Orthorhombic VMoO5 from first principles

This crystal was modelled from TiMoO5 (Pmn21; itself made from V2O5 by substitution) by replacing Ti by V.

How was it computed?
The geometry is from PBEsol (VASP, 520 eV cutoff) under symmetry constraints. Values from the machine-learned potential SevenNet-l3i5 follow a separate relaxation.

Computing times, on virtual CPUs of a shared server
Method | k-points | One run
PBEsol (VASP) | 8×8×3 | 4.9 min on 8 CPUs
SevenNet-l3i5 | n/a | 1 s on 1 CPU
One run is the wall time to compute the 14-atom cell from scratch, at fixed geometry with those k-points, plus any analysis of its bands, orbitals and charges, which differs between methods.

PBEsol often misses the gap of magnetic compounds like this one. The spins were started parallel, and another order may lie lower.

Where are the atoms?
The crystal is orthorhombic (Pmn21). Its primitive cell in extended XYZ format, in Å:
14
Lattice="0 -3.7371 0 0 0 3.9672 -11.9685 0 0" pbc="T T T"
O -0.004 0 0.082
O -10.185 0 2.088
O -9.785 -1.869 0.025
O -8.172 0 3.937
O -7.788 -1.869 1.971
O -5.988 -1.869 3.885
O -4.201 -1.869 1.879
O -3.8 0 3.943
O -2.188 -1.869 0.031
O -1.803 0 1.996
V -7.762 -1.869 3.583
V -1.778 0 0.385
Mo -10.163 0 0.37
Mo -4.179 -1.869 3.598

V has 5 O at 1.61 to 2.06 Å; Mo has 6 O at 1.72 to 2.25 Å.

What does the calculation predict?
Property | PBEsol | SevenNet-l3i5
Formation energy (eV/atom) | −2.185 | n/a
Spin moment per atom (μB) | 0.13 | n/a
Volume per atom (Å³) | 12.67 | 13.81
Bulk modulus (GPa) | n/a | 61

It has no band gap in PBEsol.

What is known of its stability?
At 0 K, SevenNet-l3i5 finds no imaginary vibration in a supercell of 56 atoms.